Crystal record: Sc4AgAl3 (Pmmm)

The starting structure is a calculated one from the Alexandria database (agm005942161).

Method
r2SCAN: meta-GGA DFT (our DFT code), gave the structure
HSE06: hybrid DFT (our DFT code), relaxed for itself
PBEsol: plane-wave DFT (our DFT code), relaxed for itself
PET-OMAD-S: machine-learned potential, relaxed for itself

Computing times, on virtual CPUs of a shared AMD EPYC server
Method | k-points | One run
r2SCAN (our DFT code) | 11×8×4 | 64 s on 1 CPU
PBEsol (our DFT code) | 11×8×4 | 54 s on 1 CPU
TPSS (VASP) | 11×8×4 | not given
HSE06 (our DFT code) | 9×7×3 | 34 s on 4 CPUs
PET-OMAD-S | n/a | under 1 s on 1 CPU
One run is the wall time to compute the 8-atom cell from scratch, at fixed geometry with those k-points, plus any analysis of its bands, orbitals and charges, which differs between methods.

HSE06 tends to make a metal's bands too wide and its moments too large, so a GGA is often nearer to measurement. The density of states is a broadened average over interpolated bands, and can be 20% or more from the value at the Fermi level itself.

Structure
The crystal is orthorhombic (Pmmm). Its primitive cell in extended XYZ format, in Å:
8
Lattice="3.4136 0 0 0 4.7768 0 0 0 9.5743" pbc="T T T"
Al 1.707 2.388 4.787
Al 1.707 0 2.401
Al 1.707 0 7.174
Sc 0 0 0
Sc 0 0 4.787
Sc 0 2.388 2.401
Sc 0 2.388 7.174
Ag 1.707 2.388 0

Properties
Property | Method and value
Formation energy (eV/atom) | r2SCAN gives −0.439, HSE06 gives −0.447, PBEsol gives −0.425, PET-OMAD-S gives −0.416
Volume per atom (Å³) | r2SCAN gives 19.52, HSE06 gives 19.59, PBEsol gives 19.03, PET-OMAD-S gives 18.98
Bulk modulus (GPa) | PBEsol gives 84, PET-OMAD-S gives 76
Density of states at E_F (states/eV per atom) | r2SCAN gives 0.63, HSE06 gives 0.47, PBEsol gives 0.70
Shear modulus (GPa) | PBEsol gives 40, PET-OMAD-S gives 33
Debye temperature from elasticity (K) | PBEsol gives 392, PET-OMAD-S gives 357
Highest phonon at Γ (cm⁻¹) | HSE06 gives 331, PBEsol gives 332, PET-OMAD-S gives 328

It has no band gap in r2SCAN, and the states at the Fermi level are mainly Sc d. It has none in HSE06 either.

Stability
At 0 K, PBEsol finds an imaginary vibration in a supercell of 192 atoms, which may only come from too few k-points, though PBEsol in the program GPAW finds no imaginary vibration at the zone centre.